Relaxed structures: Rb3RhH6

Hydrostatic pressure was applied to Rb3RhH6. The atoms and the lattice relaxed at each pressure.

Rb3RhH6 (Fm-3m), relaxed in HSE06 (VASP):
{"group": "Fm-3m", "cell": {"a": 8.724}, "sites": [["H", "24e", 0, 0, 0.3092], ["Rb", "4a", 0, 0, 0], ["Rb", "8c", 0.25, 0.25, 0.25], ["Rh", "4b", 0, 0, 0.5]]}

Rb3RhH6 (Fm-3m), at 1.5 GPa, relaxed in HSE06 (VASP):
{"group": "Fm-3m", "cell": {"a": 8.566}, "sites": [["H", "24e", 0, 0, 0.3066], ["Rb", "4a", 0, 0, 0], ["Rb", "8c", 0.25, 0.25, 0.25], ["Rh", "4b", 0, 0, 0.5]]}

Rb3RhH6 (Fm-3m), at 1.5 GPa, relaxed in PBEsol (VASP):
{"group": "Fm-3m", "cell": {"a": 8.465}, "sites": [["H", "24e", 0, 0, 0.3045], ["Rb", "4a", 0, 0, 0], ["Rb", "8c", 0.25, 0.25, 0.25], ["Rh", "4b", 0, 0, 0.5]]}

Rb3RhH6 (Fm-3m), at 1.5 GPa, relaxed in r2SCAN (VASP):
{"group": "Fm-3m", "cell": {"a": 8.544}, "sites": [["H", "24e", 0, 0, 0.306], ["Rb", "4a", 0, 0, 0], ["Rb", "8c", 0.25, 0.25, 0.25], ["Rh", "4b", 0, 0, 0.5]]}

Rb3RhH6 (Fm-3m), at 3 GPa, relaxed in HSE06 (VASP):
{"group": "Fm-3m", "cell": {"a": 8.44}, "sites": [["H", "24e", 0, 0, 0.3045], ["Rb", "4a", 0, 0, 0], ["Rb", "8c", 0.25, 0.25, 0.25], ["Rh", "4b", 0, 0, 0.5]]}

Rb3RhH6 (Fm-3m), at 3 GPa, relaxed in PBEsol (VASP):
{"group": "Fm-3m", "cell": {"a": 8.345}, "sites": [["H", "24e", 0, 0, 0.3025], ["Rb", "4a", 0, 0, 0], ["Rb", "8c", 0.25, 0.25, 0.25], ["Rh", "4b", 0, 0, 0.5]]}

Rb3RhH6 (Fm-3m), at 6 GPa, relaxed in HSE06 (VASP):
{"group": "Fm-3m", "cell": {"a": 8.244}, "sites": [["H", "24e", 0, 0, 0.3014], ["Rb", "4a", 0, 0, 0], ["Rb", "8c", 0.25, 0.25, 0.25], ["Rh", "4b", 0, 0, 0.5]]}

Rb3RhH6 (Fm-3m), at 6 GPa, relaxed in PBEsol (VASP):
{"group": "Fm-3m", "cell": {"a": 8.158}, "sites": [["H", "24e", 0, 0, 0.2994], ["Rb", "4a", 0, 0, 0], ["Rb", "8c", 0.25, 0.25, 0.25], ["Rh", "4b", 0, 0, 0.5]]}

Rb3RhH6 (Fm-3m), at 6 GPa, relaxed in r2SCAN (VASP):
{"group": "Fm-3m", "cell": {"a": 8.235}, "sites": [["H", "24e", 0, 0, 0.301], ["Rb", "4a", 0, 0, 0], ["Rb", "8c", 0.25, 0.25, 0.25], ["Rh", "4b", 0, 0, 0.5]]}
